Relaxed structures: Ta2B

In Ta2B, every B atom was replaced by C or P. Each began in the structure of Ta2B, and the atoms and the lattice relaxed within its symmetry.

Ta2B (I4/mcm), unstable to distortion according to a learned potential, relaxed in HSE06:
{"group": "I4/mcm", "cell": {"a": 5.793, "c": 4.849}, "sites": [["B", "4a", 0, 0, 0.25], ["Ta", "8h", 0.1666, 0.3334, 0.5]]}

Ta2C (I4/mcm), relaxed in r2SCAN:
{"group": "I4/mcm", "cell": {"a": 5.521, "c": 5.089}, "sites": [["C", "4a", 0, 0, 0.25], ["Ta", "8h", 0.174, 0.326, 0.5]]}

Ta2C (I4/mcm), relaxed in HSE06:
{"group": "I4/mcm", "cell": {"a": 5.522, "c": 5.06}, "sites": [["C", "4a", 0, 0, 0.25], ["Ta", "8h", 0.1739, 0.3261, 0.5]]}

Ta2P (I4/mcm), relaxed in HSE06:
{"group": "I4/mcm", "cell": {"a": 5.954, "c": 5.21}, "sites": [["P", "4a", 0, 0, 0.25], ["Ta", "8h", 0.1672, 0.3328, 0.5]]}

Ta2C (I4/mcm), held on the lattice of Ta2B, relaxed in r2SCAN:
{"group": "I4/mcm", "cell": {"a": 5.784, "c": 4.869}, "sites": [["C", "4a", 0, 0, 0.25], ["Ta", "8h", 0.1727, 0.3273, 0.5]]}

Ta2C (I4/mcm), held on the lattice of Ta2B, relaxed in PBEsol:
{"group": "I4/mcm", "cell": {"a": 5.753, "c": 4.846}, "sites": [["C", "4a", 0, 0, 0.25], ["Ta", "8h", 0.1729, 0.3271, 0.5]]}

Ta2C (I4/mcm), held on the lattice of Ta2B, relaxed in HSE06:
{"group": "I4/mcm", "cell": {"a": 5.793, "c": 4.849}, "sites": [["C", "4a", 0, 0, 0.25], ["Ta", "8h", 0.1726, 0.3274, 0.5]]}
